Crystal record: Ba2Mn3O5 (C2/m)

The starting structure is that of Sr2Cu3O5 (Immm), with Cu replaced by Mn, and Sr replaced by Ba.

VASP relaxed the atoms and the lattice in PBE+U, with PBE PAW potentials (O, Mn_pv, Ba_sv_GW), a 520 eV cutoff, Gaussian smearing of 0.05 eV, U = 3.9 eV on Mn d and 4×4×4 k-points along the computed cell's own vectors. r2SCAN was run once at that geometry, with no U, from the same starting spins. The spins are collinear and spin–orbit coupling is left out, so no moment has an orbital part. An atom's moment is the part within a sphere round it, so the atoms' moments needn't add up to the cell's. In a test, such moments on V to Ni lay typically 0.2 to 0.4 μB from measured ordered moments. In a test, a search of spin orders like the one below ended with antiparallel spins for three in four known antiferromagnets, and with parallel ones for seven in eight ferromagnets.

Computing times, on virtual CPUs of a shared Intel Xeon server
Method | k-points | Work | Runs | Total CPU time
PBE+U (VASP) | 4×4×4 | 1 cell of 20 atoms, relaxed | 9 | 5.6 h
r2SCAN (VASP) | 4×4×4 | 1 cell of 20 atoms, fixed geometry | 1 | 61 min
A total includes any relaxation, mostly from another method's geometry, and further runs for band edges, spin states, other properties or references, whose cells and meshes can differ.

The relaxed crystal lies within 0.1 Å of the higher symmetry Immm. In a test of crystals so near a higher symmetry, about one in twenty had stopped over 1 meV per atom short of its minimum. The PBE+U formation energy is against the pure elements, each relaxed by the same method but with no U on Mn. It includes the fitted corrections of Wang et al. (2021) that the Materials Project uses: −0.687 eV for each O and −1.668 eV for each Mn. In a test on known compounds, such values lay typically 0.05 eV per atom from measured enthalpies, and over 0.18 in one case of ten. It doesn't show whether the crystal is stable against other compounds.

The crystal is monoclinic (C2/m). Its 20-atom cell in JSON:
{"lattice_angstrom": [[3.6464, -4.406, 0.0], [3.6207, 4.3842, 0.0], [-1.8232, 2.203, 9.7112]], "species": ["O", "O", "O", "O", "O", "O", "O", "O", "O", "O", "Mn", "Mn", "Mn", "Mn", "Mn", "Mn", "Ba", "Ba", "Ba", "Ba"], "fractional": [[0.1056, 0.0, 0.2112], [0.8944, 0.0, 0.7888], [0.75, 0.25, 0.0], [0.5245, 0.25, 0.549], [0.4755, 0.75, 0.451], [0.6056, 0.5, 0.2112], [0.3944, 0.5, 0.7888], [0.25, 0.75, 0.0], [0.0245, 0.75, 0.549], [0.9755, 0.25, 0.451], [0.0, 0.0, 0.0], [0.7855, 0.0, 0.571], [0.2145, 0.0, 0.429], [0.5, 0.5, 0.0], [0.2855, 0.5, 0.571], [0.7145, 0.5, 0.429], [0.3925, 0.0, 0.785], [0.6075, 0.0, 0.215], [0.8925, 0.5, 0.785], [0.1075, 0.5, 0.215]]}

Spin moments in μB, in the same order of atoms:
PBE+U: −0.01 −0.01 0.00 0.00 0.00 0.01 0.01 0.00 0.00 0.00 4.46 −4.52 −4.52 −4.46 4.52 4.52 0.00 0.00 0.00 0.00
r2SCAN: −0.01 −0.01 0.00 0.00 0.00 0.01 0.01 0.00 0.00 0.00 4.30 −4.39 −4.39 −4.30 4.39 4.39 0.00 0.00 0.00 0.00

Property | Method and value
Net spin moment of the 20-atom cell | PBE+U gives 0.00 μB, r2SCAN gives 0.00 μB
Formation energy | PBE+U gives −2.320 eV/atom
Volume | PBE+U gives 15.51 Å³ per atom

In PBE+U the state given has antiparallel spins that cancel, and a gap at the computed k-points. Its spins started with sizes of 5 μB on Mn. The cell was doubled to hold this order. The crystal was first relaxed from a start with parallel spins, and two other patterns of signs were then tried at that geometry. The lower lay 29 meV per atom of Mn below the first state, so it was relaxed in its turn and is the one given. The first had parallel spins, with a net moment of 28.50 μB for this cell. An order that wasn't tried may lie lower. The relaxation kept the symmetry of the atoms and their starting spins. Any distortions of under 0.02 Å were then averaged out. The crystal started in the space group Immm and ended in C2/m. That change may belong to this one state at 0 K, and need not be seen in a sample.